Relaxed structures: CaIrSn

The outermost plane of Ca on both faces of a (100) film of CaIrSn was replaced by Mg, Sr or La. The film has 15 atoms in its cell. They relaxed, at the in-plane lattice that an earlier step gave it.

A (100) film of CaIrSn, about 11 Å thick (on the ordered crystal's own axes), relaxed in PBEsol (GPAW):
15
Lattice="4.382 0 0 0 7.051 0 0 0 21.7644" pbc="T T F"
Sn 0 1.351 6.185
Ca 0 5.226 6.196
Ir 2.191 0.055 6.712
Ca 2.191 2.14 8.553
Sn 2.191 5.458 8.716
Ir 0 6.992 8.703
Sn 0 1.468 10.882
Ca 0 4.843 10.882
Ir 2.191 7.025 10.882
Sn 2.191 5.458 13.049
Ir 0 6.992 13.062
Ca 2.191 2.14 13.212
Ir 2.191 0.055 15.053
Sn 0 1.351 15.58
Ca 0 5.226 15.568

A (100) film of CaIrSn, about 11 Å thick (on the ordered crystal's own axes), relaxed in r2SCAN (VASP):
15
Lattice="4.382 0 0 0 7.051 0 0 0 21.7644" pbc="T T F"
Sn 0 1.353 6.084
Ca 0 5.214 6.103
Ir 2.191 0.054 6.631
Ca 2.191 2.13 8.505
Sn 2.191 5.474 8.669
Ir 0 7.003 8.666
Sn 0 1.459 10.882
Ca 0 4.849 10.882
Ir 2.191 7.014 10.882
Sn 2.191 5.474 13.095
Ir 0 7.003 13.098
Ca 2.191 2.13 13.259
Ir 2.191 0.054 15.134
Sn 0 1.353 15.681
Ca 0 5.214 15.662

A (100) film of CaIrSn, about 11 Å thick (on the ordered crystal's own axes), with Mg for the outermost Ca, relaxed in PBEsol (GPAW):
15
Lattice="4.382 0 0 0 7.051 0 0 0 22.4113" pbc="T T F"
Sn 0 1.296 6.501
Mg 0 5.418 6.74
Ir 2.191 7.03 7.037
Ca 2.191 2.128 8.85
Sn 2.191 5.423 9.06
Ir 0 6.979 9.056
Sn 0 1.481 11.206
Ca 0 4.82 11.206
Ir 2.191 7.034 11.206
Sn 2.191 5.423 13.352
Ir 0 6.979 13.356
Ca 2.191 2.128 13.561
Ir 2.191 7.03 15.375
Mg 0 5.418 15.671
Sn 0 1.296 15.91

A (100) film of CaIrSn, about 11 Å thick (on the ordered crystal's own axes), with Mg for the outermost Ca, relaxed in r2SCAN (VASP):
15
Lattice="4.382 0 0 0 7.051 0 0 0 22.4113" pbc="T T F"
Sn 0 1.304 6.409
Mg 0 5.459 6.676
Ir 2.191 7.027 6.965
Ca 2.191 2.114 8.805
Sn 2.191 5.424 9.013
Ir 0 6.972 9.021
Sn 0 1.457 11.206
Ca 0 4.814 11.206
Ir 2.191 7.012 11.206
Sn 2.191 5.424 13.398
Ir 0 6.972 13.39
Ca 2.191 2.114 13.606
Ir 2.191 7.027 15.446
Mg 0 5.459 15.735
Sn 0 1.304 16.002

A (100) film of CaIrSn, about 11 Å thick (on the ordered crystal's own axes), with Sr for the outermost Ca, relaxed in PBEsol (GPAW):
15
Lattice="4.382 0 0 0 7.051 0 0 0 22.4113" pbc="T T F"
Sr 0 5.118 6.358
Sn 0 1.375 6.521
Ir 2.191 0.08 7.024
Ca 2.191 2.147 8.892
Sn 2.191 5.479 9.03
Ir 0 7.009 9.019
Sn 0 1.473 11.206
Ca 0 4.86 11.206
Ir 2.191 7.03 11.206
Sn 2.191 5.479 13.382
Ir 0 7.009 13.392
Ca 2.191 2.147 13.52
Ir 2.191 0.08 15.387
Sn 0 1.375 15.89
Sr 0 5.118 16.054

A (100) film of CaIrSn, about 11 Å thick (on the ordered crystal's own axes), with Sr for the outermost Ca, relaxed in r2SCAN (VASP):
15
Lattice="4.382 0 0 0 7.051 0 0 0 22.4113" pbc="T T F"
Sr 0 5.105 6.255
Sn 0 1.374 6.424
Ir 2.191 0.078 6.944
Ca 2.191 2.137 8.847
Sn 2.191 5.496 8.984
Ir 0 7.022 8.984
Sn 0 1.467 11.206
Ca 0 4.868 11.206
Ir 2.191 7.02 11.206
Sn 2.191 5.496 13.427
Ir 0 7.022 13.427
Ca 2.191 2.137 13.564
Ir 2.191 0.078 15.467
Sn 0 1.374 15.987
Sr 0 5.105 16.156

A (100) film of CaIrSn, about 11 Å thick (on the ordered crystal's own axes), with La for the outermost Ca, relaxed in PBEsol (GPAW):
15
Lattice="4.382 0 0 0 7.051 0 0 0 22.4113" pbc="T T F"
Sn 0 1.443 6.544
La 0 5.28 6.523
Ir 2.191 0.029 7.017
Ca 2.191 2.13 8.94
Ir 0 6.971 8.983
Sn 2.191 5.414 9.067
Sn 0 1.453 11.206
Ca 0 4.8 11.206
Ir 2.191 6.994 11.206
Sn 2.191 5.414 13.344
Ir 0 6.971 13.428
Ca 2.191 2.13 13.472
Ir 2.191 0.029 15.394
Sn 0 1.443 15.867
La 0 5.28 15.889

A (100) film of CaIrSn, about 11 Å thick (on the ordered crystal's own axes), with La for the outermost Ca, relaxed in r2SCAN (VASP):
15
Lattice="4.382 0 0 0 7.051 0 0 0 22.4113" pbc="T T F"
La 0 5.275 6.424
Sn 0 1.447 6.454
Ir 2.191 0.027 6.939
Ca 2.191 2.118 8.905
Ir 0 6.983 8.939
Sn 2.191 5.427 9.026
Sn 0 1.436 11.206
Ca 0 4.809 11.206
Ir 2.191 6.978 11.206
Sn 2.191 5.427 13.385
Ca 2.191 2.118 13.507
Ir 0 6.983 13.473
Ir 2.191 0.027 15.472
Sn 0 1.447 15.958
La 0 5.275 15.987
